Relaxed structures: Mg4Pd3Zn

In Mg4Pd3Zn, every Zn atom was replaced by Cu or Cd. Each began in the structure of Mg4Pd3Zn, and the atoms and the lattice relaxed within its symmetry.

Mg4Pd3Zn (R-3m), relaxed in optPBE-vdW (VASP):
{"group": "R-3m", "cell": {"a": 4.534, "c": 22.348}, "sites": [["Mg", "6c", 0, 0, 0.1226], ["Mg", "6c", 0, 0, 0.3725], ["Pd", "3a", 0, 0, 0], ["Pd", "6c", 0, 0, 0.2485], ["Zn", "3b", 0, 0, 0.5]]}

Mg4Pd3Cu (R-3m), relaxed in PBEsol (our DFT code):
{"group": "R-3m", "cell": {"a": 4.436, "c": 21.765}, "sites": [["Cu", "3b", 0, 0, 0.5], ["Mg", "6c", 0, 0, 0.125], ["Mg", "6c", 0, 0, 0.3749], ["Pd", "3a", 0, 0, 0], ["Pd", "6c", 0, 0, 0.2492]]}

Mg4Pd3Cu (R-3m), relaxed in optPBE-vdW (VASP):
{"group": "R-3m", "cell": {"a": 4.499, "c": 22.079}, "sites": [["Cu", "3b", 0, 0, 0.5], ["Mg", "6c", 0, 0, 0.1248], ["Mg", "6c", 0, 0, 0.3747], ["Pd", "3a", 0, 0, 0], ["Pd", "6c", 0, 0, 0.2488]]}

Mg4Pd3Cu (R-3m), relaxed in HSE06 (our DFT code):
{"group": "R-3m", "cell": {"a": 4.475, "c": 21.991}, "sites": [["Cu", "3b", 0, 0, 0.5], ["Mg", "6c", 0, 0, 0.1244], ["Mg", "6c", 0, 0, 0.3743], ["Pd", "3a", 0, 0, 0], ["Pd", "6c", 0, 0, 0.2488]]}

Mg4Pd3Cd (R-3m), relaxed in optPBE-vdW (VASP):
{"group": "R-3m", "cell": {"a": 4.597, "c": 22.7}, "sites": [["Cd", "3b", 0, 0, 0.5], ["Mg", "6c", 0, 0, 0.1188], ["Mg", "6c", 0, 0, 0.3697], ["Pd", "3a", 0, 0, 0], ["Pd", "6c", 0, 0, 0.2478]]}

Mg4Pd3Cd (R-3m), held on the lattice of Mg4Pd3Zn, relaxed in r2SCAN (our DFT code):
{"group": "R-3m", "cell": {"a": 4.486, "c": 22.111}, "sites": [["Cd", "3b", 0, 0, 0.5], ["Mg", "6c", 0, 0, 0.1195], ["Mg", "6c", 0, 0, 0.3702], ["Pd", "3a", 0, 0, 0], ["Pd", "6c", 0, 0, 0.2478]]}

Mg4Pd3Cd (R-3m), held on the lattice of Mg4Pd3Zn, relaxed in PBEsol (our DFT code):
{"group": "R-3m", "cell": {"a": 4.469, "c": 22.035}, "sites": [["Cd", "3b", 0, 0, 0.5], ["Mg", "6c", 0, 0, 0.1198], ["Mg", "6c", 0, 0, 0.3704], ["Pd", "3a", 0, 0, 0], ["Pd", "6c", 0, 0, 0.2481]]}

Mg4Pd3Cd (R-3m), held on the lattice of Mg4Pd3Zn, relaxed in optPBE-vdW (VASP):
{"group": "R-3m", "cell": {"a": 4.534, "c": 22.348}, "sites": [["Cd", "3b", 0, 0, 0.5], ["Mg", "6c", 0, 0, 0.1194], ["Mg", "6c", 0, 0, 0.3701], ["Pd", "3a", 0, 0, 0], ["Pd", "6c", 0, 0, 0.2478]]}
